Relaxed structures: ZrTi2

In ZrTi2, one Zr atom in 12 was replaced by Mo or Ta. All runs used one cell of 36 atoms, in which the atoms and the lattice relaxed.

ZrTi2 (P-6m2), relaxed in r2SCAN (VASP):
{"group": "P-6m2", "cell": {"a": 4.738, "c": 2.925}, "sites": [["Ti", "1c", "1/3", "2/3", 0], ["Ti", "1f", "2/3", "1/3", 0.5], ["Zr", "1b", 0, 0, 0.5]]}

ZrTi2 (P-6m2), relaxed in PBEsol (VASP):
{"group": "P-6m2", "cell": {"a": 4.677, "c": 2.891}, "sites": [["Ti", "1d", "1/3", "2/3", 0.5], ["Ti", "1e", "2/3", "1/3", 0], ["Zr", "1b", 0, 0, 0.5]]}

Mo substituting for Zr in ZrTi2 (P-6m2), 1 in 12, relaxed in r2SCAN (VASP):
{"group": "P3m1", "cell": {"a": 9.43, "c": 8.77}, "sites": [["Mo", "1b", "1/3", "2/3", 0.7831], ["Ti", "1a", 0, 0, 0.1721], ["Ti", "1a", 0, 0, 0.5044], ["Ti", "1a", 0, 0, 0.833], ["Ti", "1c", "2/3", "1/3", 0.0051], ["Ti", "1c", "2/3", "1/3", 0.3391], ["Ti", "1c", "2/3", "1/3", 0.6708], ["Ti", "3d", 0.0157, 0.5078, 0.8443], ["Ti", "3d", 0.1644, 0.3289, 0.0015], ["Ti", "3d", 0.1674, 0.3347, 0.3332], ["Ti", "3d", 0.1743, 0.3485, 0.671], ["Ti", "3d", 0.5008, 0.0016, 0.5073], ["Ti", "3d", 0.5011, 0.0021, 0.1745], ["Zr", "1b", "1/3", "2/3", 0.1265], ["Zr", "1b", "1/3", "2/3", 0.4788], ["Zr", "3d", 0.3296, 0.1648, 0.5023], ["Zr", "3d", 0.3336, 0.1668, 0.1694], ["Zr", "3d", 0.3358, 0.1679, 0.836]]}

Mo substituting for Zr in ZrTi2 (P-6m2), 1 in 12, relaxed in PBEsol (VASP):
{"group": "P3m1", "cell": {"a": 9.311, "c": 8.668}, "sites": [["Mo", "1a", 0, 0, 0.783], ["Ti", "1b", "1/3", "2/3", 0.1741], ["Ti", "1b", "1/3", "2/3", 0.5062], ["Ti", "1b", "1/3", "2/3", 0.8354], ["Ti", "1c", "2/3", "1/3", 0.0049], ["Ti", "1c", "2/3", "1/3", 0.3387], ["Ti", "1c", "2/3", "1/3", 0.6708], ["Ti", "3d", 0.1594, 0.3189, 0.6707], ["Ti", "3d", 0.1661, 0.3323, 0.3333], ["Ti", "3d", 0.1687, 0.3374, 0.0015], ["Ti", "3d", 0.3178, 0.1589, 0.8446], ["Ti", "3d", 0.3343, 0.1671, 0.5085], ["Ti", "3d", 0.3349, 0.1674, 0.1751], ["Zr", "1a", 0, 0, 0.1229], ["Zr", "1a", 0, 0, 0.4757], ["Zr", "3d", 0.0029, 0.5014, 0.5017], ["Zr", "3d", 0.5001, 0.0002, 0.1687], ["Zr", "3d", 0.5012, 0.0025, 0.8358]]}

Ta substituting for Zr in ZrTi2 (P-6m2), 1 in 12, relaxed in r2SCAN (VASP):
{"group": "P-6m2", "cell": {"a": 9.462, "c": 8.739}, "sites": [["Ta", "1b", 0, 0, 0.5], ["Ti", "1c", "1/3", "2/3", 0], ["Ti", "1f", "2/3", "1/3", 0.5], ["Ti", "2h", "1/3", "2/3", 0.3322], ["Ti", "2i", "2/3", "1/3", 0.1668], ["Ti", "3j", 0.3322, 0.1661, 0], ["Ti", "3k", 0.1646, 0.3293, 0.5], ["Ti", "6n", 0.1673, 0.3346, 0.1661], ["Ti", "6n", 0.3289, 0.1645, 0.3359], ["Zr", "2g", 0, 0, 0.1699], ["Zr", "3k", 0.0013, 0.5007, 0.5], ["Zr", "6n", 0.5005, 0.001, 0.167]]}

Ta substituting for Zr in ZrTi2 (P-6m2), 1 in 12, relaxed in PBEsol (VASP):
{"group": "P-6m2", "cell": {"a": 9.341, "c": 8.644}, "sites": [["Ta", "1b", 0, 0, 0.5], ["Ti", "1c", "1/3", "2/3", 0], ["Ti", "1f", "2/3", "1/3", 0.5], ["Ti", "2h", "1/3", "2/3", 0.3324], ["Ti", "2i", "2/3", "1/3", 0.1667], ["Ti", "3j", 0.3326, 0.1663, 0], ["Ti", "3k", 0.1646, 0.3292, 0.5], ["Ti", "6n", 0.1672, 0.3344, 0.1662], ["Ti", "6n", 0.3292, 0.1646, 0.3358], ["Zr", "2g", 0, 0, 0.1698], ["Zr", "3k", 0.0012, 0.5006, 0.5], ["Zr", "6n", 0.5005, 0.0009, 0.167]]}
